Crystal record: Li4MgZn3As4 (P-43m)

Li4MgZn3As4 was built from LiZnAs (F-43m) by replacing 25% of the Zn by Mg in an ordered pattern.

VASP relaxed the cell in PBEsol, with PBE PAW potentials (Li_sv, Mg, Zn, As), a 520 eV cutoff, Gaussian smearing of 0.02 eV. That geometry also served for the hybrid HSE06@PBE (GPAW).

Computing times, on virtual CPUs of a shared Intel Xeon server
Method | k-points | One run
PBEsol (VASP) | 5×5×5 | not given
HSE06@PBE (GPAW) | 3×3×3 | 2.4 min on 2 CPUs
One run is the wall time to compute the 12-atom cell from scratch, at fixed geometry with those k-points, plus any analysis of its bands, orbitals and charges, which differs between methods.

The thermal expansion is from quasi-harmonic theory to first order, for the perfect crystal. Against 85 measured crystals, PBEsol's mean coefficient was typically 8% off in insulators and 12% in metals, mostly too low, and one time in ten a quarter off or more. The phonons were computed in supercells, with k-meshes of their own. The learned potential's expansion is only a rough guide: typically 10% off PBEsol's, and at times a third or more.

Method | Band gap (eV) | Formation energy (eV/atom) | Volume per atom (Å³) | Mean linear thermal expansion coefficient at 300 K (10⁻⁶/K)
PBEsol | 0.84 | −0.548 | 17.59 | 16.3
HSE06@PBE | 1.66 | n/a | n/a | n/a

In PBEsol the gap is direct in this ordered cell; the valence edge is mainly As p; the conduction edge is mainly As s and Zn s.

At 0 K, PBEsol finds no imaginary vibration at the zone centre. Its PBEsol energy of mixing from LiZnAs and LiMgAs in the F-43m structure is +13 meV/atom.

The crystal is cubic (P-43m). Its primitive cell in fractional coordinates:
a, b, c = 5.954, 5.954, 5.954 Å; α, β, γ = 90°, 90°, 90°
Li 0.25 0.25 0.25
Li 0.25 0.75 0.75
Li 0.75 0.25 0.75
Li 0.75 0.75 0.25
Mg 0.75 0.75 0.75
Zn 0.75 0.25 0.25
Zn 0.25 0.75 0.25
Zn 0.25 0.25 0.75
As 0.0049 0.0049 0.0049
As 0.0049 0.4951 0.4951
As 0.4951 0.0049 0.4951
As 0.4951 0.4951 0.0049